Relaxed structures: Ti2Au2C

In Ti2Au2C, every Au atom was replaced by Cu, Zn or Ag. Each began in the structure of Ti2Au2C, and the atoms and the lattice relaxed within its symmetry.

Ti2Cu2C (R-3m), relaxed in PBEsol (our DFT code):
{"group": "R-3m", "cell": {"a": 2.98, "c": 24.58}, "sites": [["C", "3a", 0, 0, 0], ["Cu", "6c", 0, 0, 0.1309], ["Ti", "6c", 0, 0, 0.3804]]}

Ti2Zn2C (R-3m), relaxed in PBEsol (our DFT code):
{"group": "R-3m", "cell": {"a": 2.999, "c": 26.346}, "sites": [["C", "3a", 0, 0, 0], ["Ti", "6c", 0, 0, 0.3768], ["Zn", "6c", 0, 0, 0.1277]]}

Ti2Ag2C (R-3m), relaxed in PBEsol (our DFT code):
{"group": "R-3m", "cell": {"a": 3.019, "c": 27.34}, "sites": [["Ag", "6c", 0, 0, 0.1249], ["C", "3a", 0, 0, 0], ["Ti", "6c", 0, 0, 0.3747]]}

Ti2Ag2C (R-3m), relaxed in LDA (VASP):
{"group": "R-3m", "cell": {"a": 2.991, "c": 27.002}, "sites": [["Ag", "6c", 0, 0, 0.1251], ["C", "3a", 0, 0, 0], ["Ti", "6c", 0, 0, 0.3752]]}

Ti2Cu2C (R-3m), held on the lattice of Ti2Au2C, relaxed in r2SCAN (our DFT code):
{"group": "R-3m", "cell": {"a": 3.076, "c": 26.894}, "sites": [["C", "3a", 0, 0, 0], ["Cu", "6c", 0, 0, 0.1292], ["Ti", "6c", 0, 0, 0.3769]]}

Ti2Cu2C (R-3m), held on the lattice of Ti2Au2C, relaxed in PBEsol (our DFT code):
{"group": "R-3m", "cell": {"a": 3.038, "c": 26.796}, "sites": [["C", "3a", 0, 0, 0], ["Cu", "6c", 0, 0, 0.1291], ["Ti", "6c", 0, 0, 0.3771]]}
